Orthorhombic Ag7Mg from first principles

Ag7Mg was derived from Ag7Al (Fmmm) by replacing Al by In, then replacing In by Mg.

Our DFT code relaxed the cell in r2SCAN, with our DFT code's soft PAW datasets, plane waves to 500 eV, Gaussian smearing of 0.1 eV. A copy was also relaxed with the hybrid HSE06 (our DFT code), PBEsol (our DFT code) and the machine-learned potential PET-OMAD-S.

Computing times, on virtual CPUs of a shared AMD EPYC server
Method | k-points | One run
r2SCAN (our DFT code) | 9×9×9 | 2.1 min on 1 CPU
r2SCAN (VASP) | 9×9×9 | not given
PBEsol (our DFT code) | 9×9×9 | 80 s on 1 CPU
r2SCAN+SOC (our DFT code) | 9×9×9 | 94 s on 4 CPUs
rMS-RPBEl (VASP) | 9×9×9 | not given
HSE06 (our DFT code) | 7×7×7 | 54 s on 8 CPUs
PET-OMAD-S | n/a | under 1 s on 1 CPU
One run is the wall time to compute the 8-atom cell from scratch, at fixed geometry with those k-points, plus any analysis of its bands, orbitals and charges, which differs between methods.

HSE06 tends to make a metal's bands too wide and its moments too large, so a GGA is often nearer to measurement. The density of states is a broadened average over interpolated bands, and can be 20% or more from the value at the Fermi level itself.

The crystal is orthorhombic, Fmmm (No. 69), with a = 5.776 Å, b = 8.261 Å, c = 11.646 Å. Its sites are Mg 4b (0, 0, 1/2); Ag 4a (0, 0, 0), 8i (0, 0, 0.2498), 16j (1/4, 1/4, 0.1249).

Property | r2SCAN | HSE06 | PBEsol | PET-OMAD-S
Formation energy (eV/atom) | −0.059 | −0.076 | −0.085 | −0.082
Volume per atom (Å³) | 17.36 | 17.80 | 16.80 | 16.77
Bulk modulus (GPa) | 95 | 82 | 108 | 100
Density of states at E_F (states/eV per atom) | 0.26 | 0.25 | 0.28 | n/a
Shear modulus (GPa) | 28 | n/a | 33 | 39
Debye temperature from elasticity (K) | 224 | n/a | 243 | 262
Highest phonon at Γ (cm⁻¹) | n/a | 208 | 231 | 229

It has no band gap in r2SCAN, and the states at the Fermi level are mainly Ag s and Ag p. It has none in HSE06 either. The tight-binding model GFN1-xTB has no result, as its cell changes shape by over a third as it relaxes.

At 0 K, PBEsol finds no imaginary vibration at the zone centre.